Relaxed structures: Np2Pd2In

In Np2Pd2In, every Np atom was replaced by Y or La. Each began in the structure of Np2Pd2In, and the atoms and the lattice relaxed within its symmetry.

Np2Pd2In (P4/mbm), spin-polarized, not the ground state, relaxed in MS-B86bl (VASP):
{"group": "P4/mbm", "cell": {"a": 7.663, "c": 3.706}, "sites": [["In", "2a", 0, 0, 0], ["Np", "4h", 0.1746, 0.3254, 0.5], ["Pd", "4g", 0.1285, 0.6285, 0]]}

Np2Pd2In (P4/mbm), spin-polarized, not the ground state, relaxed in HSE06 (our DFT code):
{"group": "P4/mbm", "cell": {"a": 7.809, "c": 3.855}, "sites": [["In", "2a", 0, 0, 0], ["Np", "4h", 0.179, 0.321, 0.5], ["Pd", "4g", 0.1264, 0.6264, 0]]}

Y2Pd2In (P4/mbm), relaxed in PBEsol (our DFT code):
{"group": "P4/mbm", "cell": {"a": 7.67, "c": 3.622}, "sites": [["In", "2a", 0, 0, 0], ["Pd", "4g", 0.1277, 0.6277, 0], ["Y", "4h", 0.1732, 0.3268, 0.5]]}

Y2Pd2In (P4/mbm), relaxed in HSE06 (our DFT code):
{"group": "P4/mbm", "cell": {"a": 7.789, "c": 3.638}, "sites": [["In", "2a", 0, 0, 0], ["Pd", "4g", 0.1274, 0.6274, 0], ["Y", "4h", 0.1734, 0.3266, 0.5]]}

La2Pd2In (P4/mbm), relaxed in PBEsol (our DFT code):
{"group": "P4/mbm", "cell": {"a": 7.795, "c": 3.927}, "sites": [["In", "2a", 0, 0, 0], ["La", "4h", 0.1756, 0.3244, 0.5], ["Pd", "4g", 0.1287, 0.6287, 0]]}

La2Pd2In (P4/mbm), relaxed in MS-B86bl (VASP):
{"group": "P4/mbm", "cell": {"a": 7.902, "c": 3.951}, "sites": [["In", "2a", 0, 0, 0], ["La", "4h", 0.1763, 0.3237, 0.5], ["Pd", "4g", 0.1278, 0.6278, 0]]}

La2Pd2In (P4/mbm), relaxed in HSE06 (our DFT code):
{"group": "P4/mbm", "cell": {"a": 7.94, "c": 3.959}, "sites": [["In", "2a", 0, 0, 0], ["La", "4h", 0.1776, 0.3224, 0.5], ["Pd", "4g", 0.1278, 0.6278, 0]]}

Y2Pd2In (P4/mbm), held on the lattice of Np2Pd2In, relaxed in PBEsol (our DFT code):
{"group": "P4/mbm", "cell": {"a": 7.502, "c": 3.776}, "sites": [["In", "2a", 0, 0, 0], ["Pd", "4g", 0.1291, 0.6291, 0], ["Y", "4h", 0.1744, 0.3256, 0.5]]}

Y2Pd2In (P4/mbm), held on the lattice of Np2Pd2In, relaxed in r2SCAN (our DFT code):
{"group": "P4/mbm", "cell": {"a": 7.76, "c": 3.832}, "sites": [["In", "2a", 0, 0, 0], ["Pd", "4g", 0.1275, 0.6275, 0], ["Y", "4h", 0.1755, 0.3245, 0.5]]}

Y2Pd2In (P4/mbm), held on the lattice of Np2Pd2In, relaxed in HSE06 (our DFT code):
{"group": "P4/mbm", "cell": {"a": 7.809, "c": 3.856}, "sites": [["In", "2a", 0, 0, 0], ["Pd", "4g", 0.1277, 0.6277, 0], ["Y", "4h", 0.1759, 0.3241, 0.5]]}
